Relaxed structures: La5Ag2Sn

In La5Ag2Sn, one La atom in 20 (12-fold site) was replaced by K, Y or Lu. All runs used one cell of 32 atoms, in which the atoms and the lattice relaxed.

La5Ag2Sn (I4/mcm), relaxed in HSE06:
{"group": "I4/mcm", "cell": {"a": 8.585, "c": 13.775}, "sites": [["Ag", "8h", 0.1291, 0.3709, 0], ["La", "4c", 0, 0, 0], ["La", "16l", 0.1578, 0.3422, 0.3511], ["Sn", "4a", 0, 0, 0.25]]}

K substituting for La (12-fold site) in La5Ag2Sn (I4/mcm), 1 in 20, relaxed in r2SCAN:
32
Lattice="-8.5906 -0.0053 -0.0087 -0.0053 -8.5906 -0.0087 0.0142 0.0142 13.654" pbc="T T T"
Ag -3.172 -7.464 -0.009
La -4.429 -4.097 0.036
La -8.39 -0.137 0.036
La -1.417 -5.71 1.893
La -5.597 -7.143 2.012
La -2.845 -1.299 2.02
K -7.28 -2.987 2.115
Sn -0.008 -8.522 3.446
Sn -4.23 -4.3 3.446
La -5.59 -1.297 4.749
La -2.844 -7.136 4.8
La -7.253 -5.765 4.848
La -1.468 -2.955 4.857
Ag -5.376 -7.491 6.806
La -4.509 -4.269 6.833
Ag -3.194 -1.078 6.814
La -8.561 -0.216 6.833
Ag -1.118 -5.411 6.861
Ag -7.497 -3.204 6.85
La -7.271 -5.744 8.845
La -2.883 -7.175 8.854
La -1.447 -2.973 8.854
La -5.586 -1.293 8.887
Sn -4.298 -4.256 10.251
Sn -8.548 -0.005 10.251
La -7.25 -2.957 11.483
La -5.593 -7.115 11.633
La -1.433 -5.726 11.575
La -2.817 -1.295 11.642
Ag -7.51 -5.447 13.541
Ag -1.149 -3.212 13.549
Ag -5.332 -1.04 13.575

K substituting for La (12-fold site) in La5Ag2Sn (I4/mcm), 1 in 20, relaxed in PBEsol:
32
Lattice="-8.4327 0.0073 -0.0124 0.0073 -8.4327 -0.0124 0.0201 0.0201 13.3428" pbc="T T T"
La -4.379 -4.074 0.026
La -8.294 -0.159 0.026
La -5.524 -7.024 1.944
La -1.377 -5.597 1.896
La -2.812 -1.311 1.956
K -7.128 -2.908 2.081
Sn 0 -8.359 3.358
Sn -4.139 -4.22 3.358
La -2.805 -7.025 4.706
La -7.03 -5.651 4.706
La -1.438 -2.818 4.718
La -5.477 -1.257 4.678
Ag -1.058 -5.278 6.638
Ag -7.357 -3.137 6.632
Ag -5.246 -7.351 6.741
La -4.361 -4.159 6.676
La -8.379 -0.141 6.676
Ag -3.139 -1.033 6.754
La -7.112 -5.593 8.642
La -2.792 -7.012 8.683
La -1.38 -2.899 8.654
La -5.545 -1.325 8.741
Sn -8.397 -8.4 10.002
Sn -4.187 -4.184 10.014
La -7.063 -2.844 11.184
La -5.519 -6.986 11.306
La -1.39 -5.61 11.314
La -2.773 -1.306 11.319
Ag -7.374 -5.308 13.217
Ag -1.096 -3.161 13.23
Ag -5.227 -1.007 13.237
Ag -3.101 -7.321 13.304

K substituting for La (12-fold site) in La5Ag2Sn (I4/mcm), 1 in 20, relaxed in HSE06:
32
Lattice="-8.6218 -0.0241 -0.004 -0.0241 -8.6218 -0.004 0.0067 0.0067 13.7499" pbc="T T T"
Ag -3.205 -7.504 0.011
La -4.4 -4.088 0.023
La -8.387 -0.101 0.023
La -1.457 -5.756 1.916
La -5.602 -7.148 2.054
K -7.318 -3.019 2.117
La -2.825 -1.279 2.058
Sn -0.031 -8.537 3.477
Sn -4.238 -4.33 3.477
La -5.632 -1.333 4.761
La -2.876 -7.175 4.856
La -7.323 -5.81 4.898
La -1.487 -3 4.902
Ag -5.423 -7.544 6.832
Ag -3.221 -1.1 6.836
Ag -1.131 -5.43 6.934
La -4.536 -4.31 6.882
Ag -7.539 -3.24 6.934
La -8.608 -0.237 6.882
La -2.923 -7.222 8.904
La -7.317 -5.805 8.915
La -1.482 -2.994 8.919
La -5.603 -1.304 8.94
Sn -4.341 -4.286 10.323
Sn -8.585 -0.042 10.323
La -1.488 -5.787 11.642
La -7.321 -3.022 11.587
La -5.61 -7.144 11.732
La -2.821 -1.287 11.736
Ag -7.572 -5.495 13.64
Ag -1.172 -3.249 13.644
Ag -5.352 -1.053 13.691

Y substituting for La (12-fold site) in La5Ag2Sn (I4/mcm), 1 in 20, relaxed in r2SCAN:
32
Lattice="-8.536 -0.0435 -0.006 -0.0435 -8.536 -0.006 0.0093 0.0093 13.6817" pbc="T T T"
Ag -5.395 -1.149 0.046
Ag -7.499 -5.422 0.087
Ag -1.132 -3.21 0.093
La -5.63 -7.163 2.009
Y -7.269 -3.023 1.961
La -2.874 -1.34 2.015
La -1.45 -5.696 2.073
Sn -4.328 -4.256 3.39
Sn -8.503 -0.081 3.39
La -7.168 -5.599 4.743
La -1.309 -2.878 4.749
La -3.011 -7.257 4.821
La -5.669 -1.423 4.778
La -0.053 -8.351 6.816
Ag -5.448 -7.481 6.826
Ag -1.089 -5.335 6.81
La -4.105 -4.299 6.816
Ag -7.417 -3.17 6.831
Ag -3.191 -1.158 6.832
La -3.024 -7.27 8.85
La -7.16 -5.613 8.873
La -1.323 -2.87 8.879
La -5.681 -1.434 8.918
Sn -0.042 -8.525 10.248
Sn -4.279 -4.288 10.248
La -5.628 -7.169 11.641
La -1.414 -5.661 11.639
La -2.879 -1.338 11.647
La -7.29 -3.044 11.689
Ag -3.173 -7.419 13.66
La -4.335 -4.109 13.667
La -8.355 -0.089 13.667

Y substituting for La (12-fold site) in La5Ag2Sn (I4/mcm), 1 in 20, relaxed in PBEsol:
32
Lattice="-8.379 -0.0412 0.0043 -0.0412 -8.379 0.0043 -0.0071 -0.0071 13.3337" pbc="T T T"
Ag -7.366 -5.301 0.202
Ag -1.091 -3.156 0.198
La -5.522 -7.061 1.959
Y -7.069 -2.9 1.966
La -2.851 -1.311 1.955
La -1.456 -5.625 2.116
Sn -4.276 -4.158 3.309
Sn -8.327 -0.107 3.309
La -7.008 -5.601 4.555
La -1.391 -2.797 4.551
La -2.946 -7.114 4.739
La -5.512 -1.343 4.743
Ag -1.064 -5.233 6.503
Ag -7.32 -3.151 6.541
La -0.071 -8.257 6.645
La -4.088 -4.24 6.645
Ag -5.313 -7.352 6.812
Ag -3.142 -1.103 6.808
La -7.075 -5.503 8.622
La -1.293 -2.865 8.618
La -2.885 -7.053 8.746
La -5.621 -1.452 8.76
Sn -0.053 -8.375 9.993
Sn -4.206 -4.222 9.993
La -5.612 -7.015 11.281
La -2.805 -1.402 11.277
La -1.355 -5.524 11.413
La -7.152 -2.983 11.422
Ag -3.163 -7.331 13.222
La -4.251 -4.109 13.317
Ag -5.284 -1.115 13.273
La -8.278 -0.082 13.317

Y substituting for La (12-fold site) in La5Ag2Sn (I4/mcm), 1 in 20, relaxed in HSE06:
32
Lattice="-8.558 -0.0441 -0.0079 -0.0441 -8.558 -0.0079 0.0122 0.0122 13.7734" pbc="T T T"
La -4.352 -4.128 0
Ag -5.408 -1.151 0.04
La -8.385 -0.095 0
Ag -7.53 -5.434 0.076
Ag -1.133 -3.229 0.084
La -5.638 -7.18 2.013
Y -7.298 -3.041 1.984
La -2.879 -1.337 2.02
La -1.45 -5.707 2.081
Sn -4.328 -4.276 3.418
Sn -8.533 -0.071 3.418
La -7.172 -5.611 4.765
La -1.31 -2.871 4.773
La -5.69 -1.433 4.792
La -3.026 -7.283 4.865
Ag -1.082 -5.339 6.842
La -0.036 -8.36 6.867
Ag -5.456 -7.512 6.876
La -4.103 -4.293 6.867
Ag -7.44 -3.183 6.861
Ag -3.211 -1.155 6.884
La -3.033 -7.29 8.903
La -7.17 -5.618 8.924
La -1.317 -2.869 8.932
La -5.704 -1.447 8.98
Sn -4.293 -4.301 10.321
Sn 0 0.008 10.329
La -5.64 -7.186 11.72
La -1.424 -5.681 11.703
La -2.885 -1.339 11.727
La -7.312 -3.055 11.77
Ag -3.183 -7.44 13.748

Lu substituting for La (12-fold site) in La5Ag2Sn (I4/mcm), 1 in 20, relaxed in r2SCAN:
32
Lattice="-8.5282 -0.0402 -0.0155 -0.0402 -8.5282 -0.0155 0.0254 0.0254 13.6605" pbc="T T T"
Ag -3.175 -7.419 -0.015
La -4.369 -4.121 -0.006
La -8.365 -0.125 -0.006
Ag -7.486 -5.404 0.087
Ag -1.12 -3.202 0.103
Ag -5.419 -1.175 0.104
Lu -7.283 -3.039 1.916
La -5.63 -7.151 2.001
La -1.433 -5.677 2.049
La -2.867 -1.346 2.016
Sn -4.3 -4.253 3.376
Sn -8.497 -0.056 3.376
La -7.144 -5.537 4.697
La -1.252 -2.859 4.713
La -5.693 -1.449 4.711
La -2.992 -7.236 4.788
Ag -5.432 -7.463 6.746
La -8.554 -8.355 6.783
Ag -1.068 -5.312 6.808
La -4.071 -4.27 6.798
Ag -7.394 -3.15 6.845
Ag -3.179 -1.148 6.761
La -3.021 -7.265 8.814
La -7.123 -5.609 8.853
La -1.325 -2.838 8.869
La -5.651 -1.407 8.881
Sn -0.029 -8.507 10.228
Sn -4.263 -4.273 10.228
La -5.611 -7.162 11.635
La -1.398 -5.642 11.611
La -7.273 -3.029 11.65
La -2.878 -1.326 11.651

Lu substituting for La (12-fold site) in La5Ag2Sn (I4/mcm), 1 in 20, relaxed in PBEsol:
32
Lattice="-8.3698 -0.0416 -0.0147 -0.0416 -8.3698 -0.0147 0.024 0.024 13.3552" pbc="T T T"
Ag -3.162 -7.326 0.02
Ag -7.355 -5.291 0.068
Ag -1.085 -3.149 0.082
Ag -5.289 -1.124 0.139
Lu -7.116 -2.952 1.861
La -5.57 -7.009 2.028
La -1.424 -5.588 1.998
La -2.803 -1.365 2.043
Sn -4.239 -4.169 3.289
Sn -8.333 -0.075 3.289
La -2.866 -7.03 4.615
La -7.036 -5.454 4.587
La -1.248 -2.83 4.602
La -5.602 -1.438 4.626
Ag -5.301 -7.325 6.533
Ag -3.119 -1.096 6.547
La -0.035 -8.189 6.64
La -4.025 -4.199 6.64
Ag -1.036 -5.2 6.722
Ag -7.29 -3.126 6.74
La -2.949 -7.113 8.612
La -6.963 -5.557 8.692
La -1.351 -2.757 8.706
La -5.527 -1.363 8.676
Sn -0.033 -8.341 9.989
Sn -4.177 -4.197 9.989
La -7.082 -2.918 11.349
La -5.535 -7.023 11.38
La -1.381 -5.545 11.358
La -2.817 -1.329 11.394
La -4.261 -4.049 13.322
La -8.213 -0.097 13.322

Lu substituting for La (12-fold site) in La5Ag2Sn (I4/mcm), 1 in 20, relaxed in HSE06:
32
Lattice="-8.5536 -0.0404 -0.0158 -0.0404 -8.5536 -0.0158 0.0257 0.0257 13.7591" pbc="T T T"
La -4.375 -4.128 0.009
La -8.384 -0.118 0.009
Ag -7.524 -5.425 0.074
Ag -1.128 -3.227 0.09
Ag -5.425 -1.168 0.073
La -5.634 -7.171 1.999
Lu -7.313 -3.057 1.957
La -2.874 -1.337 2.015
La -1.435 -5.691 2.063
Sn -4.301 -4.272 3.411
Sn -8.528 -0.044 3.411
La -7.147 -5.572 4.725
La -1.275 -2.85 4.741
La -5.701 -1.444 4.746
La -3.012 -7.269 4.847
La -8.567 -8.376 6.839
Ag -5.442 -7.498 6.831
Ag -1.064 -5.321 6.825
Ag -3.201 -1.145 6.847
La -4.079 -4.27 6.855
Ag -7.423 -3.167 6.86
La -3.024 -7.28 8.884
La -7.146 -5.61 8.905
La -1.313 -2.849 8.921
La -5.686 -1.429 8.957
Sn -4.28 -4.288 10.306
Sn 0.009 0.017 10.322
La -5.627 -7.179 11.711
La -1.41 -5.667 11.685
La -7.302 -3.045 11.743
La -2.882 -1.33 11.726
Ag -3.162 -7.419 13.733
